Orthorhombic Pb2Ge2SeTe3 from first principles

Pb2Ge2SeTe3 was modelled from Pb2Sn2SeTe3 (Pmmm; itself made from PbSnTe2 by substitution) by replacing Sn by Ge.

The geometry is from r2SCAN (500 eV cutoff) under symmetry constraints. Values from PBEsol and the machine-learned potential MACE-MPA-0 follow a separate relaxation.

Computing times, on virtual CPUs of a shared Intel Xeon (Granite Rapids) server
Method | k-points | One run
r2SCAN | 8×6×4 | 3.3 min on 2 CPUs
PBEsol | 8×6×4 | 2.8 min on 1 CPU
MACE-MPA-0 | n/a | under 1 s on 1 CPU
One run is the wall time to compute the 8-atom cell from scratch, at fixed geometry with those k-points, plus any analysis of its bands, orbitals and charges, which differs between methods.

A machine-learned potential finds that this structure, once disturbed, distorts and gains at least 54 meV per atom. Spin-orbit coupling is left out of the properties listed below, though the crystal holds Pb and Te.

{"space_group": "Pmmm (No. 47)", "abc_angstrom": [4.366, 6.252, 8.739], "angles": [90, 90, 90], "sites": [["Se", "1d", 0.5, 0, 0.5], ["Ge", "1h", 0.5, 0.5, 0.5], ["Ge", "1f", 0.5, 0.5, 0], ["Te", "2r", 0, 0.5, 0.251], ["Te", "1b", 0.5, 0, 0], ["Pb", "2q", 0, 0, 0.2635]]}

At 0 K, MACE-MPA-0 finds it unstable, with imaginary vibration at the zone centre (down to 132i cm⁻¹).

Band gap (eV): r2SCAN gives 0.08, PBEsol gives 0.00
Formation energy (eV/atom): r2SCAN gives −0.221, PBEsol gives −0.203, MACE-MPA-0 gives −0.237
Volume per atom (Å³): r2SCAN gives 29.82, PBEsol gives 28.66, MACE-MPA-0 gives 30.35
Bulk modulus (GPa): MACE-MPA-0 gives 45

The r2SCAN gap is so narrow that the bands may be crossed or inverted.